Relaxed structures: PtCu

The crystal structure of PtCu was changed from Pmmn to CsCl type, C2/m or Cmmm. The composition was held, and the atoms and the lattice relaxed within each structure's symmetry.

PtCu (Pmmn), relaxed in r2SCAN (VASP):
{"group": "Pmmn", "origin": 2, "cell": {"a": 2.751, "b": 4.553, "c": 4.406}, "sites": [["Cu", "2b", 0.25, 0.75, 0.5448], ["Pt", "2a", 0.25, 0.25, 0.9569]]}

PtCu (Pm-3m), unstable to distortion according to a learned potential, relaxed in r2SCAN (VASP):
{"group": "Pm-3m", "cell": {"a": 2.994}, "sites": [["Cu", "1a", 0, 0, 0], ["Pt", "1b", 0.5, 0.5, 0.5]]}

PtCu (C2/m), relaxed in r2SCAN (VASP):
{"group": "C2/m", "cell": {"a": 9.826, "b": 2.724, "c": 4.55, "beta": 116.3}, "sites": [["Cu", "4i", 0.1234, 0.5, 0.288], ["Pt", "4i", 0.1261, 0, 0.7879]]}

PtCu (C2/m), relaxed in PBEsol (VASP):
{"group": "C2/m", "cell": {"a": 9.776, "b": 2.703, "c": 4.534, "beta": 116.61}, "sites": [["Cu", "4i", 0.1247, 0.5, 0.2903], ["Pt", "4i", 0.1255, 0, 0.7893]]}

PtCu (Cmmm), relaxed in r2SCAN (VASP):
{"group": "Cmmm", "cell": {"a": 5.374, "b": 14.79, "c": 2.725}, "sites": [["Cu", "4g", 0.2337, 0.5, 0], ["Cu", "4j", 0, 0.3806, 0.5], ["Pt", "4e", 0.25, 0.25, 0], ["Pt", "4j", 0, 0.1154, 0.5]]}

PtCu (Cmmm), relaxed in PBEsol (VASP):
{"group": "Cmmm", "cell": {"a": 5.35, "b": 14.697, "c": 2.706}, "sites": [["Cu", "4g", 0.2338, 0.5, 0], ["Cu", "4j", 0, 0.3802, 0.5], ["Pt", "4e", 0.25, 0.25, 0], ["Pt", "4j", 0, 0.1157, 0.5]]}
